Relaxed structures: PbCdSSe

Hydrostatic pressure was applied to PbCdSSe. The atoms and the lattice relaxed at each pressure.

PbCdSSe (R3m), at 1 GPa, relaxed in PBEsol (VASP):
{"group": "R3m", "cell": {"a": 4.057, "c": 19.819}, "sites": [["Cd", "3a", 0, 0, 0.0041], ["Pb", "3a", 0, 0, 0.4972], ["S", "3a", 0, 0, 0.7406], ["Se", "3a", 0, 0, 0.2581]]}

PbCdSSe (R3m), at 2 GPa, relaxed in PBEsol (VASP):
{"group": "R3m", "cell": {"a": 4.04, "c": 19.723}, "sites": [["Cd", "3a", 0, 0, 0.0041], ["Pb", "3a", 0, 0, 0.4971], ["S", "3a", 0, 0, 0.7407], ["Se", "3a", 0, 0, 0.2581]]}

PbCdSSe (R3m), at 4 GPa, relaxed in PBEsol (VASP):
{"group": "R3m", "cell": {"a": 4.007, "c": 19.544}, "sites": [["Cd", "3a", 0, 0, 0.9958], ["Pb", "3a", 0, 0, 0.503], ["S", "3a", 0, 0, 0.2593], ["Se", "3a", 0, 0, 0.7419]]}
